Relaxed structures: TiPtSe4

Biaxial strain was applied to TiPtSe4 in the (0001) plane. Positive strain is tensile. The atoms and the rest of the lattice relaxed, so that the only stress is the imposed one.

TiPtSe4 (P-3m1), -2% biaxial strain in the (0001) plane, relaxed in rev-vdW-DF2 (VASP):
{"group": "P-3m1", "cell": {"a": 3.585, "c": 11.41}, "sites": [["Pt", "1a", 0, 0, 0], ["Se", "2d", "1/3", "2/3", 0.123], ["Se", "2d", "1/3", "2/3", 0.6336], ["Ti", "1b", 0, 0, 0.5]]}

TiPtSe4 (P-3m1), -1% biaxial strain in the (0001) plane, relaxed in rev-vdW-DF2 (VASP):
{"group": "P-3m1", "cell": {"a": 3.622, "c": 11.263}, "sites": [["Pt", "1a", 0, 0, 0], ["Se", "2d", "1/3", "2/3", 0.1226], ["Se", "2d", "1/3", "2/3", 0.6339], ["Ti", "1b", 0, 0, 0.5]]}

TiPtSe4 (P-3m1), +1% biaxial strain in the (0001) plane, relaxed in rev-vdW-DF2 (VASP):
{"group": "P-3m1", "cell": {"a": 3.695, "c": 11.015}, "sites": [["Pt", "1a", 0, 0, 0], ["Se", "2d", "1/3", "2/3", 0.1215], ["Se", "2d", "1/3", "2/3", 0.6342], ["Ti", "1b", 0, 0, 0.5]]}

TiPtSe4 (P-3m1), +2% biaxial strain in the (0001) plane, relaxed in rev-vdW-DF2 (VASP):
{"group": "P-3m1", "cell": {"a": 3.732, "c": 10.907}, "sites": [["Pt", "1a", 0, 0, 0], ["Se", "2d", "1/3", "2/3", 0.1208], ["Se", "2d", "1/3", "2/3", 0.6342], ["Ti", "1b", 0, 0, 0.5]]}

TiPtSe4 (P-3m1), +2% biaxial strain in the (0001) plane, other dimensions held, relaxed in rev-vdW-DF2 (VASP):
{"group": "P-3m1", "cell": {"a": 3.732, "c": 11.131}, "sites": [["Pt", "1a", 0, 0, 0], ["Se", "2d", "1/3", "2/3", 0.1187], ["Se", "2d", "1/3", "2/3", 0.6318], ["Ti", "1b", 0, 0, 0.5]]}
